Relaxed structures: Ag4Cu5

In Ag4Cu5, a fraction x of the Cu atoms was replaced by Ni. Every composition used one cell of 9 atoms with 5 of these sites, and the atoms and the lattice relaxed.

Ag4Cu5 (C2/m), relaxed in PBEsol (VASP):
{"group": "C2/m", "cell": {"a": 9.515, "b": 2.817, "c": 9.899, "beta": 111.0}, "sites": [["Ag", "4i", 0.0191, 0, 0.3048], ["Ag", "4i", 0.1634, 0.5, 0.5712], ["Cu", "2a", 0, 0, 0], ["Cu", "4i", 0.1604, 0.5, 0.9104], ["Cu", "4i", 0.1855, 0.5, 0.1875]]}

Ag4Cu3Ni2 (C2/m), relaxed in PBEsol (VASP):
{"group": "C2/m", "cell": {"a": 9.405, "b": 2.804, "c": 9.839, "beta": 110.93}, "sites": [["Ag", "4i", 0.0192, 0, 0.3047], ["Ag", "4i", 0.1645, 0.5, 0.5734], ["Cu", "2a", 0, 0, 0], ["Cu", "4i", 0.1607, 0.5, 0.91], ["Ni", "4i", 0.1843, 0.5, 0.1854]]}

Ag4Cu2Ni3 (Cm), spin-polarized, relaxed in PBEsol (VASP):
{"group": "Cm", "cell": {"a": 9.502, "b": 2.782, "c": 9.72, "beta": 110.51}, "sites": [["Ag", "2a", 0.0218, 0, 0.3048], ["Ag", "2a", 0.1638, 0.5, 0.5745], ["Ag", "2a", 0.3355, 0, 0.4258], ["Ag", "2a", 0.4795, 0.5, 0.6979], ["Cu", "2a", 0.341, 0, 0.0904], ["Cu", "2a", 0.4997, 0.5, 0.9967], ["Ni", "2a", 0.1637, 0.5, 0.9118], ["Ni", "2a", 0.1842, 0.5, 0.1821], ["Ni", "2a", 0.3108, 0, 0.816]]}

Ag4CuNi4 (C2/m), spin-polarized, relaxed in PBEsol (VASP):
{"group": "C2/m", "cell": {"a": 9.444, "b": 2.772, "c": 9.764, "beta": 110.71}, "sites": [["Ag", "4i", 0.0201, 0, 0.3014], ["Ag", "4i", 0.1636, 0.5, 0.5733], ["Cu", "2a", 0, 0, 0], ["Ni", "4i", 0.164, 0.5, 0.9138], ["Ni", "4i", 0.1891, 0.5, 0.1828]]}

Ag4Ni5 (C2/m), spin-polarized, relaxed in PBEsol (VASP):
{"group": "C2/m", "cell": {"a": 9.533, "b": 2.749, "c": 9.689, "beta": 110.64}, "sites": [["Ag", "4i", 0.022, 0, 0.3015], ["Ag", "4i", 0.1639, 0.5, 0.5752], ["Ni", "2a", 0, 0, 0], ["Ni", "4i", 0.1605, 0.5, 0.9156], ["Ni", "4i", 0.1865, 0.5, 0.1779]]}
